Trigonal NbReSSe3 from first principles

This crystal was built from WReSSe3 (P3m1; itself made from WSe2 by substitution) by replacing W by Nb.

How was it computed?
We optimised the atoms and lattice with plane-wave PBE+D3(BJ) in VASP, keeping the symmetry.

Computing times, on virtual CPUs of a shared server
Method | k-points | One run
PBE+D3(BJ) (VASP) | 13×13×3 | 3.3 min on 2 CPUs
One run is the wall time to compute the 6-atom cell from scratch, at fixed geometry with those k-points, plus any analysis of its bands, orbitals and charges, which differs between methods.

A machine-learned potential finds that this structure, once disturbed, distorts and gains at least 20 meV per atom. The density of states is a broadened average over interpolated bands, and can be 20% or more from the value at the Fermi level itself. The formation energy's elemental references include the S8 molecule. Bulk NbReSSe3 was computed with parallel spins. At its relaxed geometry under PBE+D3(BJ), the lower of two antiparallel starts ends within 15 meV per magnetic atom, so the true order is left open.

What does the calculation predict?
Property | PBE+D3(BJ)
Formation energy (eV/atom) | −0.555
Spin moment per atom (μB) | 0.03
Volume per atom (Å³) | 19.62
Density of states at E_F (states/eV per atom) | 0.74

It has no band gap in PBE+D3(BJ), and the states at the Fermi level are mainly Re d and Nb d.

Where are the atoms?
The crystal is trigonal (P3m1). Its primitive cell in fractional coordinates:
a, b, c = 3.348, 3.348, 12.122 Å; α, β, γ = 90°, 90°, 120°
S 0.3333 0.6667 0.8728
Se 0.6667 0.3333 0.3908
Se 0.3333 0.6667 0.6211
Se 0.6667 0.3333 0.1092
Nb 0.3333 0.6667 0.25
Re 0.6667 0.3333 0.756